Computed properties of CH7Ga3O (P-1)

This crystal was built from CH7B3O (P1) by replacing B by Ga.

How was it computed?
rVV10: plane-wave DFT (our DFT code), gave the structure
HSE06+D3(BJ): hybrid DFT (VASP), at the rVV10 geometry

Computing times, on virtual CPUs of a shared AMD EPYC server
Method | k-points | One run
rVV10 (our DFT code) | 3×3×2 | 27 s on 1 CPU
r2SCAN+D3(BJ) (our DFT code) | 3×3×2 | 18 s on 1 CPU
MS-B86bl (VASP) | 3×3×2 | not given
DD-r2SCANH (VASP) | 2×2×1 | not given
HSE06+D3(BJ) (VASP) | 3×3×2 | not given
HSE06+BSE (VASP) | 4×4×3 | not given
One run is the wall time to compute the 24-atom cell from scratch, at fixed geometry with those k-points, plus any analysis of its bands, orbitals and charges, which differs between methods. One run of DD-r2SCANH (VASP) leaves out the run for its permittivity. Semilocal runs correct the energies, forces and stresses of HSE06+D3(BJ) (VASP) for a coarse k-mesh, and a single run's time leaves them out. The time of a method with +BSE in its name includes its semilocal bands and screening, but not the run whose gap it borrows.

The formation energy's elemental references include diamond-cubic C. The HSE06+D3(BJ) k-mesh is coarse, which can put its gap about 0.05 eV off.

Where are the atoms?
The crystal is triclinic, P-1 (No. 2), with a = 6.465 Å, b = 6.808 Å, c = 8.583 Å, α = 75.9°, β = 72.2°, γ = 80.0°. Its sites are H 2i (0.192, 0.016, 0.496), 2i (0.394, 0.303, 0.542), 2i (0.163, 0.177, 0.091), 2i (0.801, 0.360, 0.304), 2i (0.121, 0.571, 0.101), 2i (0.494, 0.635, 0.143), 2i (0.089, 0.743, 0.354); Ga 2i (0.278, 0.231, 0.434), 2i (0.048, 0.328, 0.209), 2i (0.253, 0.601, 0.244); C 2i (0.566, 0.113, 0.248); O 2i (0.681, 0.056, 0.135).

What does the calculation predict?
Property | Method and value
Band gap (eV) | rVV10 gives 2.62, HSE06+D3(BJ) gives 3.70
Formation energy (eV/atom) | rVV10 gives 0.082
Volume per atom (Å³) | rVV10 gives 14.46

In rVV10 the gap is nearly direct; the valence edge is mainly Ga p and H s; the conduction edge is mainly C p and O p. The hybrid DD-r2SCANH in the program VASP disagrees on the band gap, giving 4.98 eV. The machine-learned potential MACE-MPA-0+D3(BJ) has no result, as it relaxes the crystal to another structure. Excitons were added by the Bethe-Salpeter equation (HSE06+BSE, in VASP), on PBEsol bands moved rigidly to the gap of HSE06+D3(BJ). In tests, such excitons' binding energies lay up to 35% above those of published calculations. The ions are held still. In a polar crystal their screening weakens the real binding, at times severalfold if it is well under 1 eV. The equation's k-mesh and limited bands can put its refractive index 5% off, or 10% near the absorption edge. HSE06's gap is often 1 to 3 eV too narrow in a wide-gap crystal, and about 1 eV in a thin film, which puts the excitons too low by as much, and an index up to 15% too high. In HSE06+BSE, the lowest direct exciton's binding energy is 1.03 eV, the lowest bright exciton's energy is 2.88 eV and the mean refractive index at 589 nm is 2.25. The binding energy counts from the smallest direct gap, and that exciton is dark or weak.

What is known of its stability?
At 0 K, rVV10 finds almost no stiffness against one strain, though r2SCAN+D3(BJ) in our DFT code finds no imaginary vibration at the zone centre. In rVV10 it is unstable against its elements.